Crystal record: SrFeCo4O7 (Cmc21)

The starting structure is that of BaCo4InO7 (P63mc), with In replaced by Fe, and Ba replaced by Sr.

Method
VASP relaxed the atoms and the lattice in PBE+U, with PBE PAW potentials (O, Fe_pv, Co, Sr_sv), a 520 eV cutoff, Gaussian smearing of 0.05 eV, U = 5.3 eV on Fe d, U = 3.32 eV on Co d and 4×4×2 k-points along the computed cell's own vectors. r2SCAN was run once at that geometry, with no U, from the same starting spins. The spins are collinear and spin–orbit coupling is left out, so no moment has an orbital part. An atom's moment is the part within a sphere round it, so the atoms' moments needn't add up to the cell's. In a test, such moments on V to Ni lay typically 0.2 to 0.4 μB from measured ordered moments. In a test, a search of spin orders like the one below ended with antiparallel spins for three in four known antiferromagnets, and with parallel ones for seven in eight ferromagnets.

Computing times, on virtual CPUs of a shared Intel Xeon server
Method | k-points | Work | Runs | Total CPU time
PBE+U (VASP) | 4×4×2 | 1 cell of 26 atoms, relaxed | 48 | 59 h
r2SCAN (VASP) | 4×4×2 | 1 cell of 26 atoms, fixed geometry | 1 | 2 h
A total includes any relaxation, mostly from another method's geometry, and further runs for band edges, spin states, other properties or references, whose cells and meshes can differ.

A machine-learned potential finds that the relaxed structure, once disturbed, distorts and gains about 7 meV per atom or more. The PBE+U formation energy is against the pure elements, each relaxed by the same method but with no U on Fe or Co. It includes the fitted corrections of Wang et al. (2021) that the Materials Project uses: −0.687 eV for each O, −2.256 eV for each Fe and −1.638 eV for each Co. In a test on known compounds, such values lay typically 0.05 eV per atom from measured enthalpies, and over 0.18 in one case of ten. It doesn't show whether the crystal is stable against other compounds.

Structure
The crystal is orthorhombic, Cmc21 (No. 36), with a = 6.209 Å, b = 10.512 Å, c = 9.907 Å. These and the sites are of the conventional cell, and the computed one has 26 atoms.

Element | Site | Position | Spin moment in PBE+U (μB) | Spin moment in r2SCAN (μB)
O | 8b | 0.2680, 0.0748, 0.4979 | 0.10 | 0.09
O | 4a | 0, 0.1831, 0.9883 | −0.13 | −0.14
O | 4a | 0, 0.0061, 0.7387 | −0.11 | −0.08
O | 8b | 0.2737, 0.2155, 0.2346 | −0.08 | −0.03
O | 4a | 0, 0.4736, 0.2832 | 0.18 | 0.25
Fe | 4a | 0, 0.6515, 0.3796 | 4.27 | 4.03
Co | 8b | 0.2431, 0.3956, 0.1908 | 2.57 | 2.48
Co | 4a | 0, 0.1662, 0.1812 | −2.85 | −2.64
Co | 4a | 0, 0.0002, 0.9377 | −2.60 | −2.56
Sr | 4a | 0, 0.6332, 0.0216 | 0.00 | 0.00

Results
Property | Method and value
Net spin moment of the 26-atom cell | PBE+U gives 8.00 μB, r2SCAN gives 8.05 μB
Formation energy | PBE+U gives −1.642 eV/atom
Volume | PBE+U gives 12.44 Å³ per atom

In PBE+U the state given has antiparallel spins that don't cancel, and a gap at the computed k-points. Its spins started with sizes of 5 μB on Fe and 4 μB on Co. The crystal was first relaxed from a start with parallel spins, and two other patterns of signs were then tried at that geometry. The lower lay 108 meV per atom of Co or Fe below the first state, so it was relaxed in its turn and is the one given. The first had parallel spins, with a net moment of 32.00 μB for this cell. An order that wasn't tried may lie lower. The relaxation kept the symmetry of the atoms and their starting spins. Any distortions of under 0.02 Å were then averaged out. The crystal started in the space group P63mc and ended in Cmc21. That change may belong to this one state at 0 K, and need not be seen in a sample.